Relaxed structures: Mg2ZnCl6

Biaxial strain was applied to Mg2ZnCl6 in the (001) plane. Positive strain is tensile. Indices refer to the conventional cell of the ordered crystal (C2/m). On the hexagonal axes of the simpler crystal in which Mg and Zn aren't told apart, (001) is of the type {0001}. The atoms and the rest of the lattice relaxed, so that the only stress is the imposed one.

Mg2ZnCl6 (C2/m), relaxed in PBE+D3(BJ) (VASP):
{"group": "C2/m", "cell": {"a": 6.221, "b": 10.777, "c": 6.203, "beta": 109.52}, "sites": [["Cl", "4i", 0.248, 0.5, 0.2355], ["Cl", "8j", 0.2439, 0.1654, 0.2358], ["Mg", "4g", 0, 0.3334, 0], ["Zn", "2a", 0, 0, 0]]}

Mg2ZnCl6 (C2/m), -2% biaxial strain in the (001) plane, relaxed in PBE+D3(BJ) (VASP):
{"group": "C2/m", "cell": {"a": 6.097, "b": 10.562, "c": 6.258, "beta": 108.94}, "sites": [["Cl", "4i", 0.2481, 0.5, 0.2373], ["Cl", "8j", 0.2447, 0.1656, 0.2376], ["Mg", "4g", 0, 0.3333, 0], ["Zn", "2a", 0, 0, 0]]}

Mg2ZnCl6 (C2/m), -1% biaxial strain in the (001) plane, relaxed in PBE+D3(BJ) (VASP):
{"group": "C2/m", "cell": {"a": 6.159, "b": 10.67, "c": 6.231, "beta": 109.23}, "sites": [["Cl", "4i", 0.248, 0.5, 0.2364], ["Cl", "8j", 0.2443, 0.1655, 0.2367], ["Mg", "4g", 0, 0.3334, 0], ["Zn", "2a", 0, 0, 0]]}

Mg2ZnCl6 (C2/m), +1% biaxial strain in the (001) plane, relaxed in PBE+D3(BJ) (VASP) (doubtful):
{"group": "C2/m", "cell": {"a": 6.283, "b": 10.885, "c": 6.175, "beta": 109.82}, "sites": [["Cl", "4i", 0.2479, 0.5, 0.2345], ["Cl", "8j", 0.2435, 0.1653, 0.235], ["Mg", "4g", 0, 0.3333, 0], ["Zn", "2a", 0, 0, 0]]}

Mg2ZnCl6 (C2/m), +2% biaxial strain in the (001) plane, relaxed in PBE+D3(BJ) (VASP):
{"group": "C2/m", "cell": {"a": 6.345, "b": 10.993, "c": 6.146, "beta": 110.14}, "sites": [["Cl", "4i", 0.2479, 0.5, 0.2336], ["Cl", "8j", 0.2432, 0.1652, 0.2342], ["Mg", "4g", 0, 0.3334, 0], ["Zn", "2a", 0, 0, 0]]}

Mg2ZnCl6 (C2/m), +2% biaxial strain in the (001) plane, other dimensions held, relaxed in PBE+D3(BJ) (VASP):
{"group": "C2/m", "cell": {"a": 6.345, "b": 10.993, "c": 6.217, "beta": 109.88}, "sites": [["Cl", "4i", 0.247, 0.5, 0.2312], ["Cl", "8j", 0.2423, 0.1652, 0.2316], ["Mg", "4g", 0, 0.3334, 0], ["Zn", "2a", 0, 0, 0]]}
